Relaxed structures: InGaAl2O6

One point defect at a time was put into InGaAl2O6: O vacancy (next to 1 Ga); Al vacancy (6-fold site). The perfect cell has 30 atoms. Its lattice was held, and the atoms relaxed.

A neutral O vacancy (next to 1 Ga) in InGaAl2O6 (Cm), 30-atom cell, relaxed in PBE:
29
Lattice="-1.3577 3.1019 5.7435 -4.8987 1.5509 -5.8005 -6.2565 -4.6528 -0.057" pbc="T T T"
O -5.517 0.01 -4.407
In -9.652 -1.599 -4.029
O -7.566 -1.598 -3.285
O -9.68 -0.034 -2.383
O -3.408 1.538 -2.39
Al -7.748 -3.117 -1.848
Al -7.797 0 -1.82
O -5.915 -0.012 -1.582
O -5.893 3.119 -1.566
Ga -4.902 -1.548 -1.264
Ga -4.939 1.545 -1.278
Ga -11.122 -0.019 -1.046
O -8.025 -1.556 -0.698
O -1.767 0.002 -0.66
O -8.063 1.548 -0.692
O -4.298 -1.556 0.485
O -4.299 1.527 0.45
Al -7.701 -1.554 1.078
Al -1.516 -0.004 1.128
Al -7.72 1.557 1.078
O -6.87 -3.121 1.335
O -6.848 0.006 1.318
In -4.704 3.217 1.625
In -4.772 0.004 1.86
O -8.918 -1.511 2.438
O -2.669 0.003 2.556
O -4.764 1.618 3.323
Al -2.885 1.563 3.958
O -7.208 -0.028 4.188

A neutral Al vacancy (6-fold site) in InGaAl2O6 (Cm), 30-atom cell, spin-polarized, relaxed in PBE:
29
Lattice="-1.3577 3.1019 5.7435 -4.8987 1.5509 -5.8005 -6.2565 -4.6528 -0.057" pbc="T T T"
O -5.405 0.043 -4.447
In -9.587 -1.575 -3.945
O -7.564 -1.187 -3.391
O -9.669 0.039 -2.455
O -3.665 1.531 -2.541
Al -7.759 0.031 -1.928
O -5.915 -0.047 -1.573
O -5.862 3.124 -1.582
Ga -4.926 -1.586 -1.28
Ga -11.127 -0.009 -1.282
Ga -4.963 1.53 -1.261
O -7.939 1.539 -0.72
O -8.19 -1.181 -0.537
O -1.838 -0.453 -0.416
O -10.377 -0.006 0.4
O -4.311 1.525 0.444
O -4.441 -1.563 0.471
Al -7.755 1.634 1.055
O -6.813 -3.074 1.158
Al -7.743 -1.534 1.168
Al -1.438 0.03 1.24
O -6.933 0.059 1.534
In -4.739 0.003 1.798
In -4.633 3.098 1.842
O -2.645 2.777 2.491
O -2.621 0.02 2.585
O -4.77 1.514 3.366
Al -2.829 1.514 3.888
O -7.215 -0.042 4.108
